Relaxed structures: AlIn5P2As3Sb

In AlIn5P2As3Sb, a fraction x of the P atoms was replaced by N. Every composition used one cell of 12 atoms with 2 of these sites, and the atoms and the lattice relaxed.

AlIn5PNAs3Sb (P1), relaxed in PBE:
12
Lattice="6.8899 -0.014 -0.004 -0.0108 6.2976 -3.6236 -0.0041 0.0061 7.2576" pbc="T T T"
P 0.987 2.116 -1.185
Al 3.372 2.224 -1.152
As 0.819 6.287 -1.226
As 4.28 2.218 1.111
In 0.079 2.373 1.293
In 0.215 6.069 1.442
In 3.494 0.003 2.277
In 3.02 4.106 2.465
N 0.804 4.151 2.451
In 0.075 4.107 4.57
As 4.274 4.071 4.788
Sb 4.287 0.046 4.955

AlIn5N2As3Sb (P1), relaxed in PBE:
12
Lattice="6.6672 -0.0184 -0.0039 -0.0148 6.1332 -3.5386 -0.004 0.0004 7.078" pbc="T T T"
In 3.439 6.115 -1.339
N 0.961 2.1 -1.136
Al 2.842 2.143 -1.138
As 4.135 2.134 0.924
In 0.162 2.351 1.017
As 0.793 0.004 2.355
In 2.991 3.968 2.393
N 0.785 4.051 2.399
In 0.159 3.783 4.574
As 4.124 3.821 4.727
Sb 4.152 0.125 4.869
In 0.321 0.006 5.114
